Relaxed structures: Cu2ZnGeSe4

Hydrostatic pressure was applied to Cu2ZnGeSe4. The atoms and the lattice relaxed at each pressure.

Cu2ZnGeSe4 (I-42m), at 0.5 GPa, relaxed in r2SCAN (VASP):
{"group": "I-42m", "cell": {"a": 5.567, "c": 11.168}, "sites": [["Cu", "4d", 0, 0.5, 0.25], ["Ge", "2b", 0, 0, 0.5], ["Se", "8i", 0.245, 0.245, 0.6291], ["Zn", "2a", 0, 0, 0]]}

Cu2ZnGeSe4 (I-42m), at 0.5 GPa, relaxed in PBEsol (VASP):
{"group": "I-42m", "cell": {"a": 5.549, "c": 11.073}, "sites": [["Cu", "4d", 0, 0.5, 0.25], ["Ge", "2b", 0, 0, 0.5], ["Se", "8i", 0.2466, 0.2466, 0.6307], ["Zn", "2a", 0, 0, 0]]}

Cu2ZnGeSe4 (I-42m), at 0.5 GPa, relaxed in LDA (CP2K):
{"group": "I-42m", "cell": {"a": 5.5, "c": 11.005}, "sites": [["Cu", "4d", 0, 0.5, 0.25], ["Ge", "2b", 0, 0, 0.5], ["Se", "8i", 0.2463, 0.2463, 0.6302], ["Zn", "2a", 0, 0, 0]]}

Cu2ZnGeSe4 (I-42m), at 1 GPa, relaxed in r2SCAN (VASP):
{"group": "I-42m", "cell": {"a": 5.554, "c": 11.143}, "sites": [["Cu", "4d", 0, 0.5, 0.25], ["Ge", "2b", 0, 0, 0.5], ["Se", "8i", 0.2452, 0.2452, 0.6291], ["Zn", "2a", 0, 0, 0]]}

Cu2ZnGeSe4 (I-42m), at 1 GPa, relaxed in PBEsol (VASP):
{"group": "I-42m", "cell": {"a": 5.536, "c": 11.048}, "sites": [["Cu", "4d", 0, 0.5, 0.25], ["Ge", "2b", 0, 0, 0.5], ["Se", "8i", 0.2467, 0.2467, 0.6307], ["Zn", "2a", 0, 0, 0]]}

Cu2ZnGeSe4 (I-42m), at 1 GPa, relaxed in LDA (CP2K):
{"group": "I-42m", "cell": {"a": 5.488, "c": 10.983}, "sites": [["Cu", "4d", 0, 0.5, 0.25], ["Ge", "2b", 0, 0, 0.5], ["Se", "8i", 0.2464, 0.2464, 0.6302], ["Zn", "2a", 0, 0, 0]]}

Cu2ZnGeSe4 (I-42m), at 2 GPa, relaxed in r2SCAN (VASP):
{"group": "I-42m", "cell": {"a": 5.529, "c": 11.094}, "sites": [["Cu", "4d", 0, 0.5, 0.25], ["Ge", "2b", 0, 0, 0.5], ["Se", "8i", 0.2454, 0.2454, 0.6292], ["Zn", "2a", 0, 0, 0]]}

Cu2ZnGeSe4 (I-42m), at 2 GPa, relaxed in PBEsol (VASP):
{"group": "I-42m", "cell": {"a": 5.512, "c": 11.001}, "sites": [["Cu", "4d", 0, 0.5, 0.25], ["Ge", "2b", 0, 0, 0.5], ["Se", "8i", 0.2469, 0.2469, 0.6307], ["Zn", "2a", 0, 0, 0]]}

Cu2ZnGeSe4 (I-42m), at 2 GPa, relaxed in LDA (CP2K):
{"group": "I-42m", "cell": {"a": 5.466, "c": 10.94}, "sites": [["Cu", "4d", 0, 0.5, 0.25], ["Ge", "2b", 0, 0, 0.5], ["Se", "8i", 0.2465, 0.2465, 0.6302], ["Zn", "2a", 0, 0, 0]]}
